Relaxed structures: MnWF6

In MnWF6, every Mn atom was replaced by Co or Ni. Each began in the structure of MnWF6, and the atoms and the lattice relaxed within its symmetry.

MnWF6 (R-3), spin-polarized, relaxed in PBEsol (doubtful):
{"group": "R-3", "cell": {"a": 5.544, "c": 14.104}, "sites": [["F", "18f", 0.0118, 0.4346, 0.2477], ["Mn", "3a", 0, 0, 0], ["W", "3b", 0, 0, 0.5]]}

MnWF6 (R-3), spin-polarized, relaxed in r2SCAN:
{"group": "R-3", "cell": {"a": 5.689, "c": 14.299}, "sites": [["F", "18f", 0.013, 0.4978, 0.2486], ["Mn", "3a", 0, 0, 0], ["W", "3b", 0, 0, 0.5]]}

MnWF6 (R-3), spin-polarized, relaxed in HSE06:
{"group": "R-3", "cell": {"a": 5.54, "c": 14.422}, "sites": [["F", "18f", 0.0163, 0.4359, 0.2483], ["Mn", "3a", 0, 0, 0], ["W", "3b", 0, 0, 0.5]]}

MnWF6 (R-3), spin-polarized, relaxed in HSE12s:
{"group": "R-3", "cell": {"a": 5.525, "c": 14.367}, "sites": [["F", "18f", 0.0161, 0.5796, 0.2482], ["Mn", "3a", 0, 0, 0], ["W", "3b", 0, 0, 0.5]]}

CoWF6 (R-3), spin-polarized, relaxed in PBEsol (doubtful):
{"group": "R-3", "cell": {"a": 5.218, "c": 13.91}, "sites": [["Co", "3a", 0, 0, 0], ["F", "18f", 0.0095, 0.3949, 0.2487], ["W", "3b", 0, 0, 0.5]]}

CoWF6 (R-3), spin-polarized, relaxed in r2SCAN:
{"group": "R-3", "cell": {"a": 5.081, "c": 14.033}, "sites": [["Co", "3a", 0, 0, 0], ["F", "18f", 0.0107, 0.6406, 0.2503], ["W", "3b", 0, 0, 0.5]]}

CoWF6 (R-3), spin-polarized, relaxed in HSE06:
{"group": "R-3", "cell": {"a": 5.301, "c": 14.035}, "sites": [["Co", "3a", 0, 0, 0], ["F", "18f", 0.0121, 0.4014, 0.2504], ["W", "3b", 0, 0, 0.5]]}

CoWF6 (R-3), spin-polarized, relaxed in HSE12s:
{"group": "R-3", "cell": {"a": 5.305, "c": 13.975}, "sites": [["Co", "3a", 0, 0, 0], ["F", "18f", 0.0118, 0.4052, 0.2503], ["W", "3b", 0, 0, 0.5]]}

NiWF6 (R-3), spin-polarized, relaxed in HSE12s:
{"group": "R-3", "cell": {"a": 5.217, "c": 13.963}, "sites": [["F", "18f", 0.0077, 0.4005, 0.2507], ["Ni", "3a", 0, 0, 0], ["W", "3b", 0, 0, 0.5]]}

CoWF6 (R-3), held on the lattice of MnWF6, spin-polarized, relaxed in PBEsol (doubtful):
{"group": "R-3", "cell": {"a": 5.57, "c": 14.08}, "sites": [["Co", "3a", 0, 0, 0], ["F", "18f", 0.0082, 0.4796, 0.2474], ["W", "3b", 0, 0, 0.5]]}

CoWF6 (R-3), held on the lattice of MnWF6, spin-polarized, relaxed in r2SCAN (doubtful: it relaxed to a cell whose proportions differ from the given one's by over 8%):
{"group": "R-3", "cell": {"a": 5.188, "c": 14.548}, "sites": [["Co", "3a", 0, 0, 0], ["F", "18f", 0.0096, 0.6164, 0.2491], ["W", "3b", 0, 0, 0.5]]}
